Relaxed structures: Ga4NP2Sb

One point defect at a time was put into Ga4NP2Sb: Sb-on-N antisite; Ga vacancy (next to 3 P). The perfect cell has 32 atoms. Its lattice was held, and the atoms relaxed.

A neutral Sb-on-N antisite in Ga4NP2Sb (P3m1), 32-atom cell, relaxed in r2SCAN (doubtful: the result may have an error that comes from the set-up or the analysis):
{"group": "P3m1", "cell": {"a": 7.611, "c": 12.665}, "sites": [["Ga", "1a", 0, 0, 0.4688], ["Ga", "1a", 0, 0, 0.9927], ["Ga", "1c", "2/3", "1/3", 0.2181], ["Ga", "1c", "2/3", "1/3", 0.7986], ["Ga", "3d", 0.0121, 0.5061, 0.0327], ["Ga", "3d", 0.1708, 0.3417, 0.7715], ["Ga", "3d", 0.1944, 0.3889, 0.2313], ["Ga", "3d", 0.5025, 0.005, 0.4771], ["N", "3d", 0.0388, 0.5194, 0.185], ["P", "1c", "2/3", "1/3", 0.409], ["P", "1c", "2/3", "1/3", 0.984], ["P", "3d", 0.1707, 0.3414, 0.9518], ["P", "3d", 0.171, 0.3419, 0.4184], ["Sb", "1a", 0, 0, 0.1902], ["Sb", "1a", 0, 0, 0.679], ["Sb", "3d", 0.5085, 0.017, 0.6827]]}

A neutral Sb-on-N antisite in Ga4NP2Sb (P3m1), 32-atom cell, relaxed in PBEsol (doubtful: the result may have an error that comes from the set-up or the analysis):
{"group": "P3m1", "cell": {"a": 7.573, "c": 12.678}, "sites": [["Ga", "1a", 0, 0, 0.47], ["Ga", "1a", 0, 0, 0.9908], ["Ga", "1c", "2/3", "1/3", 0.2107], ["Ga", "1c", "2/3", "1/3", 0.815], ["Ga", "3d", 0.0183, 0.5092, 0.0351], ["Ga", "3d", 0.1761, 0.3522, 0.7693], ["Ga", "3d", 0.1949, 0.3897, 0.2317], ["Ga", "3d", 0.5036, 0.0072, 0.4737], ["N", "3d", 0.0413, 0.5206, 0.1866], ["P", "1c", "2/3", "1/3", 0.003], ["P", "1c", "2/3", "1/3", 0.4026], ["P", "3d", 0.1702, 0.3404, 0.418], ["P", "3d", 0.1714, 0.3428, 0.9498], ["Sb", "1a", 0, 0, 0.189], ["Sb", "1a", 0, 0, 0.6801], ["Sb", "3d", 0.517, 0.0341, 0.6794]]}

A neutral Ga vacancy (next to 3 P) in Ga4NP2Sb (P3m1), 32-atom cell, relaxed in r2SCAN (doubtful: the result may have an error that comes from the set-up or the analysis):
{"group": "P3m1", "cell": {"a": 7.611, "c": 12.665}, "sites": [["Ga", "1a", 0, 0, 0.0397], ["Ga", "1c", "2/3", "1/3", 0.2274], ["Ga", "1c", "2/3", "1/3", 0.7819], ["Ga", "3d", 0.0006, 0.5003, 0.0329], ["Ga", "3d", 0.1228, 0.2455, 0.7808], ["Ga", "3d", 0.1653, 0.3306, 0.2251], ["Ga", "3d", 0.502, 0.004, 0.4867], ["N", "1a", 0, 0, 0.1939], ["N", "3d", 0.5005, 0.0011, 0.1885], ["P", "1c", "2/3", "1/3", 0.4175], ["P", "1c", "2/3", "1/3", 0.9662], ["P", "3d", 0.1649, 0.3299, 0.9669], ["P", "3d", 0.1692, 0.3385, 0.4164], ["Sb", "1a", 0, 0, 0.513], ["Sb", "3d", 0.0191, 0.5095, 0.6964]]}

A neutral Ga vacancy (next to 3 P) in Ga4NP2Sb (P3m1), 32-atom cell, relaxed in PBEsol (doubtful: the result may have an error that comes from the set-up or the analysis):
{"group": "P3m1", "cell": {"a": 7.573, "c": 12.678}, "sites": [["Ga", "1a", 0, 0, 0.0403], ["Ga", "1c", "2/3", "1/3", 0.2266], ["Ga", "1c", "2/3", "1/3", 0.7836], ["Ga", "3d", 0.0017, 0.5008, 0.0335], ["Ga", "3d", 0.1208, 0.2416, 0.7808], ["Ga", "3d", 0.1654, 0.3307, 0.2246], ["Ga", "3d", 0.5017, 0.0035, 0.486], ["N", "1a", 0, 0, 0.1944], ["N", "3d", 0.5001, 0.0003, 0.189], ["P", "1c", "2/3", "1/3", 0.417], ["P", "1c", "2/3", "1/3", 0.967], ["P", "3d", 0.1648, 0.3295, 0.966], ["P", "3d", 0.1685, 0.3369, 0.4163], ["Sb", "1a", 0, 0, 0.5166], ["Sb", "3d", 0.0232, 0.5116, 0.6954]]}
